Mg2PbGeSb4 (I-4)

This crystal was built from Cd2SnGeAs4 (I-4) by replacing Cd by Mg, then replacing Sn by Pb, then replacing As by Sb.

Method
We optimised the atoms and lattice with plane-wave r2SCAN in our DFT code, keeping the symmetry. For comparison we relaxed it with the hybrid HSE06 (our DFT code) and PBEsol (our DFT code).

Computing times, on virtual CPUs of a shared AMD EPYC server
Method | k-points | One run
r2SCAN (our DFT code) | 9×9×9 | 2.4 min on 2 CPUs
PBEsol (our DFT code) | 9×9×9 | 3.1 min on 1 CPU
HSE06 (our DFT code) | 9×9×9 | 87 s on 16 CPUs
r2SCAN0+SOC (our DFT code) | 3×3×3 | 2.9 min on 8 CPUs
One run is the wall time to compute the 8-atom cell from scratch, at fixed geometry with those k-points, plus any analysis of its bands, orbitals and charges, which differs between methods. Semilocal runs correct the energies, forces and stresses of r2SCAN0+SOC (our DFT code) for a coarse k-mesh, and a single run's time leaves them out.

Spin-orbit coupling is left out of the properties listed below, though the crystal holds Pb and Sb.

Structure
data_Mg2PbGeSb4
_symmetry_space_group_name_H-M 'I-4'
_symmetry_Int_Tables_number 82
_cell_length_a 6.517
_cell_length_b 6.517
_cell_length_c 12.765
_cell_angle_alpha 90
_cell_angle_beta 90
_cell_angle_gamma 90
loop_
_atom_site_label
_atom_site_fract_x
_atom_site_fract_y
_atom_site_fract_z
Ge1 0 0.5 0.25
Sb1 0.2449 0.2694 0.3674
Mg1 0 0 0
Mg2 0.5 0 0.25
Pb1 0 0 0.5

Properties
Band gap (eV): r2SCAN gives 0.35, HSE06 gives 0.57, PBEsol gives 0.04
Formation energy (eV/atom): r2SCAN gives −0.130, HSE06 gives −0.118, PBEsol gives −0.005
Volume per atom (Å³): r2SCAN gives 33.88, HSE06 gives 33.72, PBEsol gives 33.47
Harmonic-mean electron mass (m_e): HSE06 gives 0.050
Harmonic-mean hole mass (m_e): r2SCAN gives 0.12, HSE06 gives 0.12
Highest TO phonon at Γ (cm⁻¹): r2SCAN gives 267, PBEsol gives 262

In r2SCAN the gap is direct; the valence edge is mainly Sb p; the conduction edge is mainly Sb p and Sb s. Local-orbital BLYP in the program SIESTA disagrees on the volume per atom, giving 37.49 Å³.

Stability
At 0 K, r2SCAN finds no imaginary vibration at the zone centre.